Relaxed structures: CaMg4O5

One point defect at a time was put into CaMg4O5: Ca-on-Mg antisite (site 2 of 2); Ca vacancy. The perfect cell has 40 atoms. Its lattice was held, and the atoms relaxed.

A neutral Ca-on-Mg antisite (site 2 of 2) in CaMg4O5 (R-3m), 40-atom cell, relaxed in PBEsol (VASP):
{"group": "R3m", "cell": {"a": 6.117, "c": 37.584}, "sites": [["Ca", "3a", 0, 0, 0.8013], ["Ca", "3a", 0, 0, 0.9993], ["Ca", "9b", 0.1668, 0.3335, 0.3331], ["Mg", "3a", 0, 0, 0.1996], ["Mg", "3a", 0, 0, 0.403], ["Mg", "3a", 0, 0, 0.5966], ["Mg", "9b", 0.0029, 0.5014, 0.1997], ["Mg", "9b", 0.1667, 0.3334, 0.1347], ["Mg", "9b", 0.1668, 0.3335, 0.9297], ["Mg", "9b", 0.1681, 0.3362, 0.7362], ["O", "3a", 0, 0, 0.1024], ["O", "3a", 0, 0, 0.2945], ["O", "3a", 0, 0, 0.5002], ["O", "3a", 0, 0, 0.7054], ["O", "3a", 0, 0, 0.8976], ["O", "9b", 0.0001, 0.5, 0.2944], ["O", "9b", 0.0018, 0.5009, 0.7047], ["O", "9b", 0.0136, 0.5068, 0.1008], ["O", "9b", 0.1675, 0.3351, 0.2315], ["O", "9b", 0.1734, 0.3469, 0.8351]]}

A neutral Ca vacancy in CaMg4O5 (R-3m), 40-atom cell, spin-polarized, relaxed in PBEsol (VASP):
{"group": "R-3m", "cell": {"a": 6.117, "c": 37.584}, "sites": [["Ca", "9e", 0, 0.5, 0], ["Mg", "6c", 0, 0, 0.1991], ["Mg", "6c", 0, 0, 0.4056], ["Mg", "18h", 0.001, 0.5005, 0.8014], ["Mg", "18h", 0.0042, 0.5021, 0.5972], ["O", "3b", 0, 0, 0.5], ["O", "6c", 0, 0, 0.103], ["O", "6c", 0, 0, 0.294], ["O", "9d", 0, 0.5, 0.5], ["O", "18h", 0.0008, 0.5004, 0.8966], ["O", "18h", 0.0106, 0.5053, 0.2924]]}
